Relaxed structures: Sc4CSb2

One point defect at a time was put into Sc4CSb2: Sc vacancy (14-fold site); Sc vacancy (10-fold site); H interstitial. The perfect cell has 35 atoms. Its lattice was held, and the atoms relaxed.

Sc4CSb2 (I4/mmm), relaxed in r2SCAN+D3(BJ)-ATM:
{"group": "I4/mmm", "cell": {"a": 4.429, "c": 14.741}, "sites": [["C", "2a", 0, 0, 0], ["Sb", "4e", 0, 0, 0.3552], ["Sc", "4c", 0, 0.5, 0], ["Sc", "4e", 0, 0, 0.154]]}

A neutral H interstitial in Sc4CSb2 (I4/mmm), 35-atom cell, relaxed in r2SCAN:
36
Lattice="-4.45 8.9 0 8.9 4.45 0 -2.225 -6.675 -7.3991" pbc="T T T"
Sc -2.238 -4.515 -7.398
C -2.247 -2.282 -7.372
C 2.216 -2.298 -7.395
Sc 2.224 -0.076 -7.381
Sc -2.224 -0.048 -7.381
C -2.216 2.175 -7.395
C 2.247 2.158 -7.372
Sc -2.225 4.388 -7.385
Sc 2.238 4.391 -7.398
Sc -0.018 -2.281 -7.35
Sc 0.018 2.157 -7.35
H 4.45 2.163 -5.551
Sb -4.472 4.415 -5.252
Sb 0.022 4.361 -5.252
Sb 4.44 -0.288 -5.229
Sb 0 -0.062 -5.24
Sb 4.46 4.615 -5.229
Sc -2.47 -2.281 -5.117
Sc 2.223 -2.334 -5.118
Sc -2.223 2.211 -5.118
Sc 2.47 2.158 -5.117
Sc 2.225 6.613 -5.117
Sc 0 -0.062 -2.269
Sc 0.043 4.393 -2.264
Sc 4.417 4.403 -2.27
Sc 0.033 8.824 -2.27
Sc 4.407 8.834 -2.264
Sb 6.676 2.149 -2.137
Sb -2.229 2.162 -2.142
Sb 2.224 2.177 -2.137
Sb -2.221 6.614 -2.142
Sb 2.225 6.613 -2.116
Sc -2.225 4.388 -0.057
Sc 6.671 4.36 -0.02
Sc -2.221 8.867 -0.02
C 4.45 13.288 -0.017

A neutral H interstitial in Sc4CSb2 (I4/mmm), 35-atom cell, relaxed in PBEsol:
36
Lattice="-4.4005 8.801 0 8.801 4.4005 0 -2.2003 -6.6008 -7.3247" pbc="T T T"
Sc -2.212 -4.463 -7.324
C -2.218 -2.256 -7.299
Sc -0.015 -2.256 -7.285
C 2.193 -2.272 -7.321
Sc 2.2 -0.073 -7.311
Sc -2.2 -0.049 -7.311
C -2.193 2.15 -7.321
Sc 0.015 2.133 -7.285
C 2.218 2.134 -7.299
Sc -2.2 4.339 -7.308
Sc 2.212 4.341 -7.324
H 4.401 2.139 -5.463
Sb 4.39 -0.266 -5.183
Sb 0 -0.061 -5.189
Sb 0.024 4.314 -5.199
Sb -4.424 4.365 -5.199
Sb 4.411 4.544 -5.183
Sc -2.409 -2.258 -5.054
Sc 2.195 -2.304 -5.061
Sc 2.409 2.136 -5.054
Sc -2.195 2.182 -5.061
Sc 2.2 6.54 -5.059
Sc 0 -0.061 -2.254
Sc 4.374 4.347 -2.259
Sc 0.027 8.732 -2.259
Sc 0.034 4.343 -2.25
Sc 4.366 8.736 -2.25
Sb -2.205 2.138 -2.122
Sb 6.604 2.125 -2.112
Sb 2.197 2.153 -2.112
Sb -2.195 6.541 -2.122
Sb 2.2 6.54 -2.099
Sc -2.2 4.339 -0.043
Sc 6.597 4.314 -0.019
Sc -2.197 8.765 -0.019
C 4.401 13.14 -0.013

A neutral H interstitial in Sc4CSb2 (I4/mmm), 35-atom cell, relaxed in r2SCAN+D3(BJ)-ATM:
36
Lattice="-4.4289 8.8578 0 8.8578 4.4289 0 -2.2144 -6.6433 -7.3704" pbc="T T T"
Sc -2.227 -4.493 -7.369
C 2.206 -2.287 -7.366
Sc 2.213 -0.075 -7.354
Sc -2.213 -0.048 -7.354
C -2.206 2.164 -7.366
Sc -2.214 4.367 -7.358
Sc 2.227 4.37 -7.369
C -2.235 -2.271 -7.343
Sc -0.017 -2.271 -7.325
Sc 0.017 2.148 -7.325
C 2.235 2.148 -7.343
H 4.429 2.153 -5.521
Sb 4.419 -0.283 -5.208
Sb 0 -0.062 -5.218
Sb 0.023 4.34 -5.229
Sb -4.452 4.394 -5.229
Sb 4.439 4.589 -5.208
Sc -2.45 -2.271 -5.089
Sc 2.21 -2.322 -5.089
Sc 2.45 2.148 -5.089
Sc -2.21 2.199 -5.089
Sc 2.214 6.582 -5.088
Sc 0 -0.062 -2.269
Sc 0.039 4.372 -2.264
Sc 4.399 4.381 -2.271
Sc 0.03 8.782 -2.271
Sc 4.39 8.792 -2.264
Sb 6.645 2.139 -2.131
Sb -2.218 2.152 -2.135
Sb 2.213 2.167 -2.131
Sb -2.211 6.583 -2.135
Sb 2.214 6.582 -2.111
Sc -2.214 4.367 -0.051
Sc 6.639 4.339 -0.019
Sc -2.21 8.824 -0.019
C 4.429 13.225 -0.015
